Relaxed structures: NiO2

Sheets with different numbers of (0001) layers were taken from layered NiO2, stacked as in the bulk. Each sheet stands free in vacuum, and its atoms and in-plane lattice relaxed.

NiO2 (P-3m1), relaxed in PBE+D3(BJ) (VASP):
{"group": "P-3m1", "cell": {"a": 2.818, "c": 4.39}, "sites": [["Ni", "1b", 0, 0, 0.5], ["O", "2d", "1/3", "2/3", 0.2852]]}

NiO2 (P-3m1), relaxed in LDA (CP2K):
{"group": "P-3m1", "cell": {"a": 2.764, "c": 4.113}, "sites": [["Ni", "1b", 0, 0, 0.5], ["O", "2d", "1/3", "2/3", 0.2749]]}

A sheet of NiO2 (P-3m1), 1 layer, relaxed in PBE+D3(BJ) (VASP):
3
Lattice="2.8139 0 0 -1.4069 2.4369 0 0 0 14.8859" pbc="T T F"
O 0 1.625 6.495
Ni 0 0 7.443
O 1.407 0.812 8.391

A sheet of NiO2 (P-3m1), 1 layer, relaxed in LDA (CP2K):
3
Lattice="2.7558 0 0 -1.3779 2.3866 0 0 0 14.8859" pbc="T T F"
O 0 1.591 6.513
Ni 0 0 7.443
O 1.378 0.796 8.373

A sheet of NiO2 (P-3m1), 2 layers, relaxed in PBE+D3(BJ) (VASP):
6
Lattice="2.8152 0 0 -1.4076 2.4381 0 0 0 19.2741" pbc="T T F"
O 0 1.625 6.458
Ni 0 0 7.406
O 1.408 0.813 8.351
O 0 1.625 10.923
Ni 0 0 11.868
O 1.408 0.813 12.816

A sheet of NiO2 (P-3m1), 2 layers, relaxed in LDA (CP2K):
6
Lattice="2.7596 0 0 -1.3798 2.3898 0 0 0 19.2741" pbc="T T F"
O 0 1.593 6.649
Ni 0 0 7.579
O 1.38 0.797 8.505
O 0 1.593 10.769
Ni 0 0 11.695
O 1.38 0.797 12.625

A sheet of NiO2 (P-3m1), 4 layers, relaxed in PBE+D3(BJ) (VASP):
12
Lattice="2.8159 0 0 -1.4079 2.4386 0 0 0 28.0506" pbc="T T F"
O 0 1.626 6.405
Ni 0 0 7.352
O 1.408 0.813 8.297
O 0 1.626 10.86
Ni 0 0 11.805
O 1.408 0.813 12.75
O 0 1.626 15.301
Ni 0 0 16.245
O 1.408 0.813 17.19
O 0 1.626 19.754
Ni 0 0 20.698
O 1.408 0.813 21.646

A sheet of NiO2 (P-3m1), 4 layers, relaxed in LDA (CP2K):
12
Lattice="2.7613 0 0 -1.3806 2.3913 0 0 0 28.0506" pbc="T T F"
O 0 1.594 6.904
Ni 0 0 7.834
O 1.381 0.797 8.76
O 0 1.594 11.027
Ni 0 0 11.954
O 1.381 0.797 12.882
O 0 1.594 15.169
Ni 0 0 16.097
O 1.381 0.797 17.024
O 0 1.594 19.291
Ni 0 0 20.217
O 1.381 0.797 21.146
